In2Al3NAs4 (Cm)

This crystal was modelled from In2Al3PAs4 (Cm; itself made from AlAs by substitution) by replacing P by N.

VASP relaxed the cell in r2SCAN, with PBE PAW potentials (N, Al, As, In_d), a 520 eV cutoff, Gaussian smearing of 0.02 eV. A copy was also relaxed with PBE (VASP) and the machine-learned potential MACE-MPA-0.

Computing times, on virtual CPUs of a shared server
Method | k-points | One run
r2SCAN (VASP) | 6×5×6 | 3.4 min on 4 CPUs
PBE (VASP) | 6×5×6 | 5.2 min on 1 CPU
MACE-MPA-0 | n/a | under 1 s on 1 CPU
One run is the wall time to compute the 10-atom cell from scratch, at fixed geometry with those k-points, plus any analysis of its bands, orbitals and charges, which differs between methods.

{"space_group": "Cm (No. 8)", "abc_angstrom": [20.528, 3.983, 5.583], "angles": [90, 105.12, 90], "sites": [["Al", "2a", 0.9858, 0, 0.0126], ["Al", "2a", 0.1938, 0, 0.209], ["Al", "2a", 0.5994, 0, 0.6179], ["N", "2a", 0.9085, 0, 0.1306], ["As", "2a", 0.3015, 0, 0.5231], ["As", "2a", 0.7004, 0, 0.9649], ["As", "2a", 0.0917, 0, 0.3571], ["As", "2a", 0.4978, 0, 0.7686], ["In", "2a", 0.4062, 0, 0.3371], ["In", "2a", 0.8149, 0, 0.8293]]}

At 0 K, PBE finds no imaginary vibration at the zone centre.

Band gap (eV): r2SCAN gives 0.27, PBE gives 0.00
Formation energy (eV/atom): r2SCAN gives −0.482, PBE gives −0.323, MACE-MPA-0 gives −0.335
Volume per atom (Å³): r2SCAN gives 22.03, PBE gives 22.74, MACE-MPA-0 gives 22.59
Bulk modulus (GPa): MACE-MPA-0 gives 74

The r2SCAN gap is so narrow that the bands may be crossed or inverted. The tight-binding model GFN1-xTB has no result, as it failed a test of convergence.